Relaxed structures: InBi

Films of InBi with (100) faces were cut to different thicknesses. Each has the bulk's composition, and bare surfaces. The in-plane lattice was held at the bulk's, and all atoms relaxed.

The (100) surface of InBi (P4/nmm), 4.9 Å film, relaxed in PBEsol (VASP):
4
Lattice="4.8844 0 0 0 4.9105 0 0 0 15.4422" pbc="T T F"
In 0 4.896 6.398
Bi 2.442 2.172 6.726
Bi 0 2.738 8.717
In 2.442 0.014 9.044

The (100) surface of InBi (P4/nmm), 4.9 Å film, relaxed in LDA (SIESTA):
4
Lattice="4.8513 0 0 0 4.9511 0 0 0 15.4422" pbc="T T F"
In 0 4.921 6.392
Bi 2.426 2.147 6.72
Bi 0 2.804 8.722
In 2.426 0.03 9.05

The (100) surface of InBi (P4/nmm), 7.3 Å film, relaxed in PBEsol (VASP):
6
Lattice="4.8844 0 0 0 4.9105 0 0 0 17.8844" pbc="T T F"
In 0 0.002 6.545
Bi 2.442 2.127 6.689
Bi 0 2.64 8.942
In 2.442 4.853 8.942
Bi 2.442 2.127 11.195
In 0 0.002 11.34

The (100) surface of InBi (P4/nmm), 7.3 Å film, relaxed in LDA (SIESTA):
6
Lattice="4.8513 0 0 0 4.9511 0 0 0 17.8844" pbc="T T F"
In 0 0.022 6.55
Bi 2.426 2.072 6.673
Bi 0 2.742 8.942
In 2.426 4.918 8.942
Bi 2.426 2.072 11.211
In 0 0.022 11.334

The (100) surface of InBi (P4/nmm), 9.8 Å film, relaxed in PBEsol (VASP):
8
Lattice="4.8844 0 0 0 4.9105 0 0 0 20.3266" pbc="T T F"
In 0 0.081 6.558
Bi 2.442 2.007 6.731
Bi 0 2.81 8.805
In 2.442 4.863 9.065
In 0 0.048 11.262
Bi 2.442 2.1 11.522
Bi 0 2.903 13.595
In 2.442 4.83 13.768

The (100) surface of InBi (P4/nmm), 9.8 Å film, relaxed in LDA (SIESTA):
8
Lattice="4.8513 0 0 0 4.9511 0 0 0 20.3266" pbc="T T F"
In 0 0.086 6.585
Bi 2.426 1.955 6.733
Bi 0 2.885 8.8
In 2.426 4.909 9.086
In 0 0.042 11.24
Bi 2.426 2.066 11.526
Bi 0 2.996 13.594
In 2.426 4.865 13.741

The (100) surface of InBi (P4/nmm), 12.2 Å film, relaxed in PBEsol (VASP):
10
Lattice="4.8844 0 0 0 4.9105 0 0 0 22.7688" pbc="T T F"
In 0 0.058 6.545
Bi 2.442 1.942 6.631
Bi 0 2.83 8.835
In 2.442 4.9 9.03
Bi 2.442 2.116 11.384
In 0 4.907 11.384
In 2.442 4.9 13.739
Bi 0 2.83 13.934
Bi 2.442 1.942 16.138
In 0 0.058 16.224

The (100) surface of InBi (P4/nmm), 12.2 Å film, relaxed in LDA (SIESTA):
10
Lattice="4.8513 0 0 0 4.9511 0 0 0 22.7688" pbc="T T F"
In 0 0.099 6.607
Bi 2.426 1.879 6.6
Bi 0 2.96 8.878
In 2.426 4.948 9.011
Bi 2.426 1.999 11.384
In 0 4.933 11.384
In 2.426 4.948 13.757
Bi 0 2.96 13.891
In 0 0.099 16.162
Bi 2.426 1.879 16.169
